Relaxed structures: Bi3Te2S

In Bi3Te2S, every S atom was replaced by O or Se. Each began in the structure of Bi3Te2S, and the atoms and the lattice relaxed within its symmetry.

Bi3Te2S (P-3m1), relaxed in PBE+D3(BJ) (VASP):
{"group": "P-3m1", "cell": {"a": 4.316, "c": 23.273}, "sites": [["Bi", "2c", 0, 0, 0.1022], ["Bi", "2d", "1/3", "2/3", 0.2788], ["Bi", "2d", "1/3", "2/3", 0.5373], ["S", "2d", "1/3", "2/3", 0.0493], ["Te", "2c", 0, 0, 0.3559], ["Te", "2d", "1/3", "2/3", 0.8085]]}

Bi3Te2Se (P-3m1), held on the lattice of Bi3Te2S, relaxed in PBE+D3(BJ) (VASP):
{"group": "P-3m1", "cell": {"a": 4.319, "c": 23.182}, "sites": [["Bi", "2c", 0, 0, 0.1089], ["Bi", "2d", "1/3", "2/3", 0.2833], ["Bi", "2d", "1/3", "2/3", 0.5372], ["Se", "2d", "1/3", "2/3", 0.0466], ["Te", "2c", 0, 0, 0.3599], ["Te", "2d", "1/3", "2/3", 0.8031]]}
